Relaxed structures: Au4Ag

Films of Au4Ag with (110) faces were cut to different thicknesses. Each has the bulk's composition, and bare surfaces. Indices refer to the conventional cell of the ordered crystal (C2/m). On the cubic axes of the simpler crystal in which Ag and Au aren't told apart, (110) is of the type {531}. The in-plane lattice was held at the bulk's, and all atoms relaxed.

The (110) surface of Au4Ag (C2/m), 3.4 Å film, relaxed in r2SCAN:
5
Lattice="5.0223 -0.0282 0 -0.886 4.984 0 0 0 15.7541" pbc="T T F"
Au 0.641 1.873 6.587
Au 4.136 4.074 7.348
Ag 3.341 1.393 7.877
Au 1.661 3.697 8.406
Au 1.02 0.942 9.167

The (110) surface of Au4Ag (C2/m), 3.4 Å film, relaxed in PBEsol:
5
Lattice="4.9747 -0.023 0 -0.8727 4.9292 0 0 0 15.7541" pbc="T T F"
Au 0.652 1.839 6.598
Au 4.104 4.036 7.349
Ag 3.311 1.382 7.877
Au 1.646 3.656 8.405
Au 0.996 0.947 9.156

The (110) surface of Au4Ag (C2/m), 6.9 Å film, relaxed in r2SCAN:
10
Lattice="5.0223 -0.0282 0 -0.886 4.984 0 0 0 19.199" pbc="T T F"
Au 0.668 1.904 6.653
Au 4.188 4.196 7.2
Ag 3.229 1.41 7.75
Au 1.685 3.737 8.507
Au 0.854 1.012 9.321
Au 4.148 3.197 9.878
Au 3.317 0.471 10.692
Ag 1.774 2.798 11.449
Au 0.814 0.012 11.999
Au 4.334 2.305 12.545

The (110) surface of Au4Ag (C2/m), 6.9 Å film, relaxed in PBEsol:
10
Lattice="4.9747 -0.023 0 -0.8727 4.9292 0 0 0 19.199" pbc="T T F"
Au 0.676 1.874 6.68
Au 4.144 4.138 7.225
Ag 3.213 1.398 7.789
Au 1.667 3.694 8.523
Au 0.842 0.994 9.313
Au 4.117 3.173 9.886
Au 3.292 0.474 10.676
Ag 1.746 2.77 11.41
Au 0.815 0.03 11.974
Au 4.283 2.294 12.519

The (110) surface of Au4Ag (C2/m), 10.3 Å film, relaxed in r2SCAN:
15
Lattice="5.0223 -0.0282 0 -0.886 4.984 0 0 0 22.6438" pbc="T T F"
Au 0.717 1.863 6.651
Au 4.213 4.149 7.182
Ag 3.273 1.412 7.749
Au 1.721 3.737 8.459
Au 0.876 0.97 9.297
Au 4.189 3.209 9.932
Au 3.373 0.526 10.604
Ag 1.661 2.815 11.322
Au 0.834 0.12 12.039
Au 4.155 2.393 12.712
Au 2.446 4.66 13.347
Au 1.601 1.893 14.185
Ag 0.049 4.218 14.895
Au 4.131 1.452 15.462
Au 2.604 3.767 15.993

The (110) surface of Au4Ag (C2/m), 10.3 Å film, relaxed in PBEsol:
15
Lattice="4.9747 -0.023 0 -0.8727 4.9292 0 0 0 22.6438" pbc="T T F"
Au 0.711 1.84 6.696
Au 4.162 4.1 7.232
Ag 3.243 1.395 7.801
Au 1.693 3.69 8.5
Au 0.859 0.964 9.312
Au 4.145 3.183 9.949
Au 3.336 0.524 10.616
Ag 1.648 2.786 11.322
Au 0.832 0.119 12.028
Au 4.125 2.366 12.695
Au 2.437 4.608 13.332
Au 1.602 1.882 14.144
Ag 0.052 4.177 14.843
Au 4.108 1.449 15.412
Au 2.584 3.732 15.948
